Relaxed structures: Mg2MnO3

In Mg2MnO3, one Mn atom in 6 was replaced by Al or Au. All runs used one cell of 36 atoms, in which the atoms and the lattice relaxed.

Mg2MnO3 (Immm), spin-polarized, relaxed in r2SCAN:
{"group": "Immm", "cell": {"a": 3.014, "b": 4.286, "c": 9.132}, "sites": [["Mg", "4i", 0, 0, 0.3329], ["Mn", "2a", 0, 0, 0], ["O", "2d", 0, 0.5, 0], ["O", "4j", 0, 0.5, 0.3245]]}

Mg2MnO3 (started in Immm), spin-polarized, relaxed in PBEsol (doubtful: it relaxed to a cell whose proportions differ from the given one's by over 8%):
{"group": "C2/m", "cell": {"a": 5.225, "b": 9.128, "c": 3.005, "beta": 125.1}, "sites": [["Mg", "4g", 0, 0.3334, 0], ["Mn", "2a", 0, 0, 0], ["O", "2d", 0, 0.5, 0.5], ["O", "4h", 0, 0.1747, 0.5]]}

Mg2MnO3 (Immm), spin-polarized, relaxed in r2SCAN+rVV10:
{"group": "Immm", "cell": {"a": 3.006, "b": 4.276, "c": 9.11}, "sites": [["Mg", "4i", 0, 0, 0.333], ["Mn", "2a", 0, 0, 0], ["O", "2d", 0, 0.5, 0], ["O", "4j", 0, 0.5, 0.3244]]}

Al substituting for Mn in Mg2MnO3 (Immm), 1 in 6, spin-polarized, relaxed in r2SCAN:
{"group": "C2/m", "cell": {"a": 9.938, "b": 9.068, "c": 8.588, "beta": 115.22}, "sites": [["Al", "2a", 0, 0, 0], ["Mg", "4g", 0, 0.3325, 0], ["Mg", "4h", 0, 0.3332, 0.5], ["Mg", "8j", 0.165, 0.1638, 0.3344], ["Mg", "8j", 0.1665, 0.166, 0.8333], ["Mn", "2c", 0, 0, 0.5], ["Mn", "4i", 0.1603, 0.5, 0.8289], ["Mn", "4i", 0.1728, 0.5, 0.3369], ["O", "4i", 0.0022, 0, 0.7826], ["O", "4i", 0.1662, 0.5, 0.0834], ["O", "4i", 0.1665, 0.5, 0.5823], ["O", "8j", 0.0004, 0.3232, 0.7515], ["O", "8j", 0.1558, 0.1618, 0.0761], ["O", "8j", 0.1682, 0.1801, 0.5897]]}

Al substituting for Mn in Mg2MnO3 (Immm), 1 in 6, spin-polarized, relaxed in PBEsol (doubtful: it relaxed to a cell whose proportions differ from the given one's by over 8%):
{"group": "C2/m", "cell": {"a": 9.935, "b": 9.064, "c": 8.562, "beta": 115.47}, "sites": [["Al", "2a", 0, 0, 0], ["Mg", "4g", 0, 0.3329, 0], ["Mg", "4h", 0, 0.3332, 0.5], ["Mg", "8j", 0.1667, 0.1643, 0.334], ["Mg", "8j", 0.167, 0.165, 0.8332], ["Mn", "2c", 0, 0, 0.5], ["Mn", "4i", 0.1559, 0.5, 0.8267], ["Mn", "4i", 0.1685, 0.5, 0.3349], ["O", "4i", 0.0006, 0, 0.2222], ["O", "4i", 0.1661, 0.5, 0.5813], ["O", "4i", 0.1664, 0.5, 0.0844], ["O", "8j", 0.0007, 0.322, 0.7513], ["O", "8j", 0.1559, 0.1613, 0.0761], ["O", "8j", 0.167, 0.177, 0.5864]]}

Al substituting for Mn in Mg2MnO3 (Immm), 1 in 6, spin-polarized, relaxed in r2SCAN+rVV10:
{"group": "C2/m", "cell": {"a": 9.91, "b": 9.047, "c": 8.566, "beta": 115.21}, "sites": [["Al", "2a", 0, 0, 0], ["Mg", "4g", 0, 0.3326, 0], ["Mg", "4h", 0, 0.3334, 0.5], ["Mg", "8j", 0.165, 0.1637, 0.3346], ["Mg", "8j", 0.1667, 0.1661, 0.8333], ["Mn", "2c", 0, 0, 0.5], ["Mn", "4i", 0.1601, 0.5, 0.8287], ["Mn", "4i", 0.1727, 0.5, 0.3369], ["O", "4i", 0.0024, 0, 0.7824], ["O", "4i", 0.1661, 0.5, 0.0833], ["O", "4i", 0.1664, 0.5, 0.5824], ["O", "8j", 0.0004, 0.3233, 0.7516], ["O", "8j", 0.1559, 0.162, 0.0762], ["O", "8j", 0.1682, 0.1802, 0.5896]]}

Au substituting for Mn in Mg2MnO3 (Immm), 1 in 6, spin-polarized, relaxed in r2SCAN:
{"group": "C2/m", "cell": {"a": 10.039, "b": 9.185, "c": 8.633, "beta": 115.36}, "sites": [["Au", "2a", 0, 0, 0], ["Mg", "4g", 0, 0.3326, 0], ["Mg", "4h", 0, 0.3327, 0.5], ["Mg", "8j", 0.1637, 0.1649, 0.8337], ["Mg", "8j", 0.1684, 0.1683, 0.333], ["Mn", "2c", 0, 0, 0.5], ["Mn", "4i", 0.1656, 0.5, 0.3315], ["Mn", "4i", 0.1684, 0.5, 0.8348], ["O", "4i", 0, 0, 0.2837], ["O", "4i", 0.1669, 0.5, 0.5841], ["O", "4i", 0.1684, 0.5, 0.0828], ["O", "8j", 0.0018, 0.3239, 0.251], ["O", "8j", 0.1631, 0.1715, 0.579], ["O", "8j", 0.1758, 0.1867, 0.0914]]}

Au substituting for Mn in Mg2MnO3 (Immm), 1 in 6, spin-polarized, relaxed in PBEsol (doubtful: it relaxed to a cell whose proportions differ from the given one's by over 8%):
{"group": "C2/m", "cell": {"a": 10.017, "b": 9.176, "c": 8.615, "beta": 115.36}, "sites": [["Au", "2a", 0, 0, 0], ["Mg", "4g", 0, 0.3327, 0], ["Mg", "4h", 0, 0.3329, 0.5], ["Mg", "8j", 0.1635, 0.1642, 0.834], ["Mg", "8j", 0.1686, 0.1675, 0.3329], ["Mn", "2c", 0, 0, 0.5], ["Mn", "4i", 0.1658, 0.5, 0.3314], ["Mn", "4i", 0.1661, 0.5, 0.8339], ["O", "4i", 0.0004, 0, 0.2843], ["O", "4i", 0.1666, 0.5, 0.5842], ["O", "4i", 0.1681, 0.5, 0.0826], ["O", "8j", 0.0021, 0.3246, 0.251], ["O", "8j", 0.1635, 0.1708, 0.5795], ["O", "8j", 0.1763, 0.1856, 0.0913]]}

Au substituting for Mn in Mg2MnO3 (Immm), 1 in 6, spin-polarized, relaxed in r2SCAN+rVV10:
{"group": "C2/m", "cell": {"a": 10.011, "b": 9.162, "c": 8.61, "beta": 115.36}, "sites": [["Au", "2a", 0, 0, 0], ["Mg", "4g", 0, 0.3327, 0], ["Mg", "4h", 0, 0.3328, 0.5], ["Mg", "8j", 0.1636, 0.1648, 0.8338], ["Mg", "8j", 0.1685, 0.1682, 0.3329], ["Mn", "2c", 0, 0, 0.5], ["Mn", "4i", 0.1657, 0.5, 0.3315], ["Mn", "4i", 0.1683, 0.5, 0.8348], ["O", "4i", 0.0003, 0, 0.2834], ["O", "4i", 0.1668, 0.5, 0.5841], ["O", "4i", 0.1684, 0.5, 0.0828], ["O", "8j", 0.0018, 0.3239, 0.251], ["O", "8j", 0.1631, 0.1715, 0.5791], ["O", "8j", 0.1758, 0.1867, 0.0913]]}
